Relaxed structures: PbS

In PbS, one S atom in 18 was replaced by Cl or Sb. All runs used one cell of 36 atoms, in which the atoms and the lattice relaxed.

PbS (P63mc), relaxed in rev-vdW-DF2 (VASP):
{"group": "P6_3mc", "cell": {"a": 4.107, "c": 7.455}, "sites": [["Pb", "2a", 0, 0, 0.0196], ["S", "2b", "1/3", "2/3", 0.3011]]}

PbS (P63mc), relaxed in LDA (CP2K):
{"group": "P6_3mc", "cell": {"a": 3.992, "c": 7.38}, "sites": [["Pb", "2a", 0, 0, 0.0152], ["S", "2b", "1/3", "2/3", 0.3056]]}

Cl substituting for S in PbS (P63mc), 1 in 18, relaxed in rev-vdW-DF2 (VASP):
{"group": "R3m", "cell": {"a": 12.378, "c": 22.145}, "sites": [["Cl", "3a", 0, 0, 0.1258], ["Pb", "9b", 0.1008, 0.5504, 0.7085], ["Pb", "9b", 0.1015, 0.5507, 0.8825], ["Pb", "9b", 0.1085, 0.5542, 0.3808], ["Pb", "9b", 0.11, 0.555, 0.2139], ["Pb", "9b", 0.1103, 0.2206, 0.8784], ["Pb", "9b", 0.1109, 0.2219, 0.3822], ["S", "3a", 0, 0, 0.4564], ["S", "3a", 0, 0, 0.7907], ["S", "9b", 0.2207, 0.4414, 0.9592], ["S", "9b", 0.2217, 0.1108, 0.6232], ["S", "9b", 0.222, 0.444, 0.6237], ["S", "18c", 0.0004, 0.3314, 0.1242]]}

Cl substituting for S in PbS (P63mc), 1 in 18, relaxed in LDA (CP2K):
{"group": "R3m", "cell": {"a": 11.969, "c": 22.185}, "sites": [["Cl", "3a", 0, 0, 0.7909], ["Pb", "9b", 0.1005, 0.5503, 0.378], ["Pb", "9b", 0.1029, 0.5515, 0.5522], ["Pb", "9b", 0.1082, 0.5541, 0.0503], ["Pb", "9b", 0.1099, 0.5549, 0.8832], ["Pb", "9b", 0.1099, 0.555, 0.7179], ["Pb", "9b", 0.111, 0.2219, 0.5484], ["S", "3a", 0, 0, 0.1195], ["S", "3a", 0, 0, 0.453], ["S", "9b", 0.2197, 0.4394, 0.6236], ["S", "9b", 0.2206, 0.1103, 0.2877], ["S", "9b", 0.222, 0.111, 0.6201], ["S", "18c", 0.0018, 0.3313, 0.788]]}

Sb substituting for S in PbS (P63mc), 1 in 18, spin-polarized, relaxed in rev-vdW-DF2 (VASP):
{"group": "R3m", "cell": {"a": 12.341, "c": 22.329}, "sites": [["Pb", "9b", 0.0997, 0.5499, 0.713], ["Pb", "9b", 0.1073, 0.5536, 0.8809], ["Pb", "9b", 0.11, 0.22, 0.7142], ["Pb", "9b", 0.1102, 0.2205, 0.5483], ["Pb", "9b", 0.1103, 0.5552, 0.5478], ["Pb", "9b", 0.1108, 0.5554, 0.0479], ["S", "3a", 0, 0, 0.4567], ["S", "3a", 0, 0, 0.7891], ["S", "9b", 0.2163, 0.1081, 0.6283], ["S", "9b", 0.2186, 0.1093, 0.286], ["S", "9b", 0.2221, 0.4442, 0.6216], ["S", "18c", 0.0028, 0.3303, 0.4568], ["Sb", "3a", 0, 0, 0.1245]]}

Sb substituting for S in PbS (P63mc), 1 in 18, spin-polarized, relaxed in LDA (CP2K):
{"group": "R3m", "cell": {"a": 11.994, "c": 22.162}, "sites": [["Pb", "9b", 0.0988, 0.5494, 0.7151], ["Pb", "9b", 0.1082, 0.5541, 0.8822], ["Pb", "9b", 0.1099, 0.2197, 0.5511], ["Pb", "9b", 0.1103, 0.2206, 0.7161], ["Pb", "9b", 0.1106, 0.5553, 0.5496], ["Pb", "9b", 0.1111, 0.2221, 0.3835], ["S", "3a", 0, 0, 0.4555], ["S", "3a", 0, 0, 0.7867], ["S", "9b", 0.2169, 0.1084, 0.6261], ["S", "9b", 0.2181, 0.1091, 0.2833], ["S", "9b", 0.2222, 0.1111, 0.9536], ["S", "18c", 0.0019, 0.3389, 0.1214], ["Sb", "3a", 0, 0, 0.1229]]}
